Relaxed structures: VO2

Films of VO2 with (100) faces were cut to different thicknesses. Each has the bulk's composition, and bare surfaces. The in-plane lattice was held at the bulk's, and all atoms relaxed.

The (100) surface of VO2 (P42/mnm), 4.5 Å film, spin-polarized, relaxed in r2SCAN (VASP):
6
Lattice="4.5444 0 0 0 2.8362 0 0 0 17.0938" pbc="T T F"
O 3.804 0 6.476
V 4.318 1.418 7.466
O 0.967 0 8.196
O 3.239 1.418 8.898
V 2.046 0 9.628
O 1.532 1.418 10.618

The (100) surface of VO2 (P42/mnm), 6.8 Å film, spin-polarized, relaxed in r2SCAN (VASP):
9
Lattice="4.5444 0 0 0 2.8362 0 0 0 19.3635" pbc="T T F"
O 3.974 0 6.45
V 4.463 1.418 7.466
O 1.053 0 8.195
O 3.282 1.418 8.789
V 2.272 0 9.682
O 1.262 1.418 10.574
O 3.491 0 11.168
V 0.081 1.418 11.898
O 0.57 0 12.914

The (100) surface of VO2 (P42/mnm), 9.1 Å film, spin-polarized, relaxed in r2SCAN (VASP):
12
Lattice="4.5444 0 0 0 2.8362 0 0 0 21.6333" pbc="T T F"
O 3.929 0 6.437
V 4.384 1.418 7.468
O 0.993 0 8.167
O 3.202 1.418 8.749
V 2.165 0 9.7
O 1.233 1.418 10.543
O 3.505 0 11.09
V 4.437 1.418 11.933
O 0.929 0 12.884
O 3.265 1.418 13.466
V 2.112 0 14.165
O 1.657 1.418 15.196

The (100) surface of VO2 (P42/mnm), 11.3 Å film, spin-polarized, relaxed in r2SCAN (VASP):
15
Lattice="4.5444 0 0 0 2.8362 0 0 0 23.903" pbc="T T F"
O 4.03 0 6.434
V 4.486 1.418 7.463
O 1.096 0 8.159
O 3.296 1.418 8.73
V 2.268 0 9.705
O 1.336 1.418 10.529
O 3.615 0 11.049
V 0 1.418 11.951
O 0.929 0 12.854
O 3.209 1.418 13.374
V 2.276 0 14.198
O 1.249 1.418 15.173
O 3.449 0 15.744
V 0.058 1.418 16.44
O 0.515 0 17.469
